Relaxed structures: Sc8Si3Te4Se

In Sc8Si3Te4Se, one Sc atom in 16 (next to 3 Si and 3 Te) was replaced by Mo, W or Bi. All runs used one cell of 32 atoms, in which the atoms and the lattice relaxed.

Sc8Si3Te4Se (R-3m), relaxed in HSE06:
{"group": "R-3m", "cell": {"a": 7.957, "c": 19.973}, "sites": [["Sc", "6c", 0, 0, 0.2388], ["Sc", "18h", 0.0103, 0.5051, 0.7615], ["Se", "3b", 0, 0, 0.5], ["Si", "9d", 0, 0.5, 0.5], ["Te", "3a", 0, 0, 0], ["Te", "9e", 0, 0.5, 0]]}

Sc8Si3Te4Se (R-3m), relaxed in HSEsol:
{"group": "R-3m", "cell": {"a": 7.885, "c": 19.785}, "sites": [["Sc", "6c", 0, 0, 0.2392], ["Sc", "18h", 0.0094, 0.5047, 0.7612], ["Se", "3b", 0, 0, 0.5], ["Si", "9d", 0, 0.5, 0.5], ["Te", "3a", 0, 0, 0], ["Te", "9e", 0, 0.5, 0]]}

Mo substituting for Sc (next to 3 Si and 3 Te) in Sc8Si3Te4Se (R-3m), 1 in 16, relaxed in r2SCAN:
{"group": "R3m", "cell": {"a": 7.941, "c": 39.933}, "sites": [["Mo", "3a", 0, 0, 0.8894], ["Sc", "3a", 0, 0, 0.1216], ["Sc", "3a", 0, 0, 0.3803], ["Sc", "3a", 0, 0, 0.6166], ["Sc", "9b", 0.0098, 0.5049, 0.1192], ["Sc", "9b", 0.0164, 0.5082, 0.6184], ["Sc", "9b", 0.1695, 0.339, 0.2125], ["Sc", "9b", 0.1706, 0.3412, 0.714], ["Se", "3a", 0, 0, 0.25], ["Se", "3a", 0, 0, 0.7498], ["Si", "9b", 0.0031, 0.5016, 0.7505], ["Si", "9b", 0.1693, 0.3385, 0.5817], ["Te", "3a", 0, 0, 0.0004], ["Te", "3a", 0, 0, 0.4998], ["Te", "9b", 0.0171, 0.5086, 0.5017], ["Te", "9b", 0.1671, 0.3342, 0.3326]]}

Mo substituting for Sc (next to 3 Si and 3 Te) in Sc8Si3Te4Se (R-3m), 1 in 16, relaxed in PBEsol:
{"group": "R3m", "cell": {"a": 7.822, "c": 39.442}, "sites": [["Mo", "3a", 0, 0, 0.1116], ["Sc", "3a", 0, 0, 0.3832], ["Sc", "3a", 0, 0, 0.6197], ["Sc", "3a", 0, 0, 0.8778], ["Sc", "9b", 0.003, 0.5015, 0.121], ["Sc", "9b", 0.006, 0.503, 0.6195], ["Sc", "9b", 0.1711, 0.3421, 0.2141], ["Sc", "9b", 0.1732, 0.3464, 0.7145], ["Se", "3a", 0, 0, 0.2503], ["Se", "3a", 0, 0, 0.75], ["Si", "9b", 0.0051, 0.5026, 0.7516], ["Si", "9b", 0.1689, 0.3377, 0.5829], ["Te", "3a", 0, 0, 0.5], ["Te", "3a", 0, 0, 0.9997], ["Te", "9b", 0.0011, 0.5005, 0.0009], ["Te", "9b", 0.1773, 0.3546, 0.8314]]}

Mo substituting for Sc (next to 3 Si and 3 Te) in Sc8Si3Te4Se (R-3m), 1 in 16, relaxed in HSE06:
{"group": "R3m", "cell": {"a": 7.914, "c": 39.785}, "sites": [["Mo", "3a", 0, 0, 0.1104], ["Sc", "3a", 0, 0, 0.3836], ["Sc", "3a", 0, 0, 0.6195], ["Sc", "3a", 0, 0, 0.8778], ["Sc", "9b", 0.0058, 0.5029, 0.1207], ["Sc", "9b", 0.0076, 0.5038, 0.6194], ["Sc", "9b", 0.1717, 0.3434, 0.2142], ["Sc", "9b", 0.1764, 0.3527, 0.7153], ["Se", "3a", 0, 0, 0.2503], ["Se", "3a", 0, 0, 0.7499], ["Si", "9b", 0.0035, 0.5018, 0.7518], ["Si", "9b", 0.1687, 0.3375, 0.5828], ["Te", "3a", 0, 0, 0.5002], ["Te", "3a", 0, 0, 0.9995], ["Te", "9b", 0.0002, 0.5001, 0.0007], ["Te", "9b", 0.177, 0.354, 0.8313]]}

W substituting for Sc (next to 3 Si and 3 Te) in Sc8Si3Te4Se (R-3m), 1 in 16, relaxed in r2SCAN:
{"group": "R3m", "cell": {"a": 7.939, "c": 39.913}, "sites": [["Sc", "3a", 0, 0, 0.1216], ["Sc", "3a", 0, 0, 0.3804], ["Sc", "3a", 0, 0, 0.6164], ["Sc", "9b", 0.0102, 0.5051, 0.1191], ["Sc", "9b", 0.0169, 0.5084, 0.6183], ["Sc", "9b", 0.1693, 0.3385, 0.2125], ["Sc", "9b", 0.1705, 0.341, 0.714], ["Se", "3a", 0, 0, 0.25], ["Se", "3a", 0, 0, 0.7498], ["Si", "9b", 0.0036, 0.5018, 0.7505], ["Si", "9b", 0.1689, 0.3378, 0.5816], ["Te", "3a", 0, 0, 0.0004], ["Te", "3a", 0, 0, 0.4999], ["Te", "9b", 0.0198, 0.5099, 0.5021], ["Te", "9b", 0.1671, 0.3341, 0.3325], ["W", "3a", 0, 0, 0.8899]]}

W substituting for Sc (next to 3 Si and 3 Te) in Sc8Si3Te4Se (R-3m), 1 in 16, relaxed in PBEsol:
{"group": "R3m", "cell": {"a": 7.823, "c": 39.429}, "sites": [["Sc", "3a", 0, 0, 0.1221], ["Sc", "3a", 0, 0, 0.3804], ["Sc", "3a", 0, 0, 0.6168], ["Sc", "9b", 0.0093, 0.5046, 0.1191], ["Sc", "9b", 0.0137, 0.5068, 0.6187], ["Sc", "9b", 0.1679, 0.3357, 0.2122], ["Sc", "9b", 0.1695, 0.339, 0.7138], ["Se", "3a", 0, 0, 0.2501], ["Se", "3a", 0, 0, 0.7497], ["Si", "9b", 0.0048, 0.5024, 0.7505], ["Si", "9b", 0.1685, 0.337, 0.5817], ["Te", "3a", 0, 0, 0.0003], ["Te", "3a", 0, 0, 0.5], ["Te", "9b", 0.0234, 0.5117, 0.5021], ["Te", "9b", 0.167, 0.334, 0.3324], ["W", "3a", 0, 0, 0.8889]]}

W substituting for Sc (next to 3 Si and 3 Te) in Sc8Si3Te4Se (R-3m), 1 in 16, relaxed in HSE06:
{"group": "R3m", "cell": {"a": 7.91, "c": 39.782}, "sites": [["Sc", "3a", 0, 0, 0.3837], ["Sc", "3a", 0, 0, 0.6194], ["Sc", "3a", 0, 0, 0.878], ["Sc", "9b", 0.0051, 0.5026, 0.1209], ["Sc", "9b", 0.0073, 0.5037, 0.6194], ["Sc", "9b", 0.1719, 0.3439, 0.2143], ["Sc", "9b", 0.1764, 0.3529, 0.7154], ["Se", "3a", 0, 0, 0.2503], ["Se", "3a", 0, 0, 0.7499], ["Si", "9b", 0.0025, 0.5013, 0.7519], ["Si", "9b", 0.1689, 0.3378, 0.5827], ["Te", "3a", 0, 0, 0.5002], ["Te", "3a", 0, 0, 0.9994], ["Te", "9b", 0, 0.5, 0.0008], ["Te", "9b", 0.1782, 0.3564, 0.831], ["W", "3a", 0, 0, 0.1099]]}

Bi substituting for Sc (next to 3 Si and 3 Te) in Sc8Si3Te4Se (R-3m), 1 in 16, relaxed in r2SCAN:
{"group": "R3m", "cell": {"a": 8.031, "c": 40.366}, "sites": [["Bi", "3a", 0, 0, 0.8898], ["Sc", "3a", 0, 0, 0.1185], ["Sc", "3a", 0, 0, 0.3811], ["Sc", "3a", 0, 0, 0.6238], ["Sc", "9b", 0.0073, 0.5036, 0.6192], ["Sc", "9b", 0.0094, 0.5047, 0.119], ["Sc", "9b", 0.1695, 0.3391, 0.2125], ["Sc", "9b", 0.1727, 0.3453, 0.714], ["Se", "3a", 0, 0, 0.2494], ["Se", "3a", 0, 0, 0.7491], ["Si", "9b", 0.0192, 0.5096, 0.2513], ["Si", "9b", 0.1671, 0.3342, 0.0827], ["Te", "3a", 0, 0, 0.4997], ["Te", "3a", 0, 0, 0.9993], ["Te", "9b", 0.0039, 0.5019, 0.0004], ["Te", "9b", 0.1694, 0.3388, 0.8307]]}

Bi substituting for Sc (next to 3 Si and 3 Te) in Sc8Si3Te4Se (R-3m), 1 in 16, relaxed in PBEsol:
{"group": "R3m", "cell": {"a": 7.916, "c": 39.869}, "sites": [["Bi", "3a", 0, 0, 0.1105], ["Sc", "3a", 0, 0, 0.3753], ["Sc", "3a", 0, 0, 0.6189], ["Sc", "3a", 0, 0, 0.8814], ["Sc", "9b", 0.0031, 0.5015, 0.1212], ["Sc", "9b", 0.0096, 0.5048, 0.6197], ["Sc", "9b", 0.1699, 0.3398, 0.7141], ["Sc", "9b", 0.171, 0.3419, 0.2143], ["Se", "3a", 0, 0, 0.2509], ["Se", "3a", 0, 0, 0.7505], ["Si", "9b", 0.1667, 0.3334, 0.5839], ["Si", "9b", 0.1781, 0.3562, 0.0819], ["Te", "3a", 0, 0, 0.0007], ["Te", "3a", 0, 0, 0.5003], ["Te", "9b", 0.0035, 0.5018, 0.5025], ["Te", "9b", 0.1696, 0.3392, 0.3328]]}

Bi substituting for Sc (next to 3 Si and 3 Te) in Sc8Si3Te4Se (R-3m), 1 in 16, relaxed in HSE06:
{"group": "R3m", "cell": {"a": 7.999, "c": 40.254}, "sites": [["Bi", "3a", 0, 0, 0.8897], ["Sc", "3a", 0, 0, 0.1185], ["Sc", "3a", 0, 0, 0.3813], ["Sc", "3a", 0, 0, 0.6239], ["Sc", "9b", 0.0079, 0.5039, 0.619], ["Sc", "9b", 0.0097, 0.5049, 0.119], ["Sc", "9b", 0.1694, 0.3388, 0.2124], ["Sc", "9b", 0.1729, 0.3458, 0.7141], ["Se", "3a", 0, 0, 0.2495], ["Se", "3a", 0, 0, 0.749], ["Si", "9b", 0.0195, 0.5098, 0.2512], ["Si", "9b", 0.1671, 0.3341, 0.0828], ["Te", "3a", 0, 0, 0.4997], ["Te", "3a", 0, 0, 0.9993], ["Te", "9b", 0.0044, 0.5022, 0.0004], ["Te", "9b", 0.1693, 0.3385, 0.8308]]}

Bi substituting for Sc (next to 3 Si and 3 Te) in Sc8Si3Te4Se (R-3m), 1 in 16, relaxed in HSEsol:
{"group": "R3m", "cell": {"a": 7.928, "c": 39.876}, "sites": [["Bi", "3a", 0, 0, 0.8897], ["Sc", "3a", 0, 0, 0.1186], ["Sc", "3a", 0, 0, 0.3812], ["Sc", "3a", 0, 0, 0.6242], ["Sc", "9b", 0.0072, 0.5036, 0.6191], ["Sc", "9b", 0.0092, 0.5046, 0.1191], ["Sc", "9b", 0.1688, 0.3376, 0.2122], ["Sc", "9b", 0.1723, 0.3447, 0.7139], ["Se", "3a", 0, 0, 0.2495], ["Se", "3a", 0, 0, 0.7491], ["Si", "9b", 0.0204, 0.5102, 0.2512], ["Si", "9b", 0.1669, 0.3339, 0.0828], ["Te", "3a", 0, 0, 0.4997], ["Te", "3a", 0, 0, 0.9993], ["Te", "9b", 0.0049, 0.5024, 0.0005], ["Te", "9b", 0.1689, 0.3378, 0.8308]]}
